Computed properties of Sn4S6SeTe (P3m1)

Sn4S6SeTe was built from Mo4S6SeTe (P3m1; itself made from Mo2S3Se by substitution) by replacing Mo by Sn.

How was it computed?
Structure relaxed by PBE+D3(BJ) in the program VASP. Also run on that structure: r2SCAN+rVV10 (VASP).

Computing times, on virtual CPUs of a shared server
Method | k-points | One run
PBE+D3(BJ) (VASP) | 12×12×2 | 2.8 min on 4 CPUs
r2SCAN+rVV10 (VASP) | 12×12×2 | 28 min on 4 CPUs
HSE06 (VASP) | 7×7×1 | 11 min on 8 CPUs
One run is the wall time to compute the 12-atom cell from scratch, at fixed geometry with those k-points, plus any analysis of its bands, orbitals and charges, which differs between methods.

A machine-learned potential finds that this structure, once disturbed, distorts and gains at least 217 meV per atom. The density of states is a broadened average over interpolated bands, and can be 20% or more from the value at the Fermi level itself. The formation energy's elemental references include the S8 molecule.

Where are the atoms?
The crystal is trigonal, P3m1 (No. 156), with a = 3.613 Å, c = 24.456 Å. Its sites are S 1a (0, 0, 0.5650), 1a (0, 0, 0.7005), 1c (2/3, 1/3, 0.8080), 1a (0, 0, 0.0516), 1a (0, 0, 0.1839), 1c (2/3, 1/3, 0.2946); Se 1c (2/3, 1/3, 0.9458); Sn 1c (2/3, 1/3, 0.6358), 1a (0, 0, 0.8733), 1c (2/3, 1/3, 0.1180), 1a (0, 0, 0.3571); Te 1c (2/3, 1/3, 0.4664).

What does the calculation predict?
Formation energy (eV/atom): PBE+D3(BJ) gives −0.199
Volume per atom (Å³): PBE+D3(BJ) gives 23.04
Density of states within 0.4 eV of E_F (states/eV per atom): PBE+D3(BJ) gives 0.37, r2SCAN+rVV10 gives 0.32

It has no band gap in PBE+D3(BJ), and the states at the Fermi level are mainly S p and Te p.